Relaxed structures: GeSi5

One point defect at a time was put into GeSi5: Si vacancy (site 5 of 5); Ge vacancy; Si interstitial. The perfect cell has 24 atoms. Its lattice was held, and the atoms relaxed.

A neutral Si vacancy (site 5 of 5) in GeSi5 (P-1), 24-atom cell, relaxed in PBE (GPAW) (doubtful: the cell, or its vacuum, may be too small for this result):
23
Lattice="-0.0015 -7.8154 0.0001 -2.2505 -3.9082 6.3709 -7.8828 -1.9553 -6.3738" pbc="T T T"
Si -6.69 -9.771 -3.619
Si -6.529 -5.879 -3.404
Si -4.445 -1.942 -2.88
Ge -7.864 -7.819 -2.838
Ge -7.779 -3.919 -2.752
Si -4.228 -5.871 -2.304
Si -4.358 -9.718 -0.522
Si -1.088 -7.788 -0.524
Si -1.173 -3.932 -0.474
Si -8.033 -7.897 -0.385
Si -7.932 -11.664 -0.337
Si -2.499 -5.879 -0.084
Si -2.164 -1.925 0.293
Si -8.992 -5.851 0.388
Si -9.117 -9.808 0.52
Si -5.92 -10.992 0.673
Si -5.992 -8.519 0.665
Ge -2.302 -5.875 2.44
Ge -2.214 -9.776 2.715
Si -5.575 -11.649 2.902
Si -5.588 -7.885 2.908
Si -3.309 -7.78 3.518
Si -3.311 -3.961 3.482

A neutral Ge vacancy in GeSi5 (P-1), 24-atom cell, relaxed in PBE (GPAW) (doubtful: the cell, or its vacuum, may be too small for this result):
23
Lattice="-0.0015 -7.8154 0.0001 -2.2505 -3.9082 6.3709 -7.8828 -1.9553 -6.3738" pbc="T T T"
Si -6.8 -9.772 -3.581
Si -6.867 -5.631 -3.519
Si -4.556 -5.816 -2.778
Ge -8.305 -3.684 -2.769
Si -4.543 -2.099 -2.829
Ge -7.77 -7.716 -2.732
Si -4.526 -9.767 -0.461
Si -1.007 -3.92 -0.47
Si -4.497 -5.843 -0.394
Si -2.168 -1.866 -0.404
Si -7.879 -11.606 -0.341
Si -7.831 -7.754 -0.305
Si -1.015 -7.64 -0.313
Si -5.561 -7.814 0.44
Si -8.926 -5.771 0.442
Si -2.249 -5.758 0.387
Si -5.605 -3.889 0.413
Si -8.984 -9.676 0.502
Si -5.808 -11.781 2.799
Si -5.42 -7.934 2.823
Ge -2.207 -5.963 2.804
Si -3.009 -8.143 3.556
Si -3.792 -4.533 3.926

A neutral Si interstitial in GeSi5 (P-1), 24-atom cell, relaxed in PBE (GPAW):
25
Lattice="-0.0015 -7.8154 0.0001 -2.2505 -3.9082 6.3709 -7.8828 -1.9553 -6.3738" pbc="T T T"
Si -6.673 -9.781 -3.675
Si -6.7 -5.804 -3.655
Si -4.462 -2.085 -2.87
Si -4.515 -5.892 -2.815
Ge -7.882 -3.847 -2.807
Si -6.486 -7.902 -2.333
Ge -8.703 -6.673 -2.342
Si -4.513 -9.838 -0.488
Si -1.172 -7.863 -0.46
Si -7.867 -11.758 -0.396
Si -4.542 -5.896 -0.443
Si -1.147 -3.949 -0.413
Si -7.862 -7.884 -0.24
Si -9.043 -5.865 0.326
Si -2.289 -5.91 0.289
Si -2.282 -1.997 0.319
Si -9.041 -9.856 0.363
Si -5.563 -7.883 0.381
Si -5.629 -3.94 0.379
Si -5.759 -11.769 2.746
Ge -2.323 -9.854 2.733
Ge -2.469 -5.941 2.677
Si -5.566 -7.903 2.769
Si -3.57 -3.957 3.535
Si -3.403 -7.918 3.612
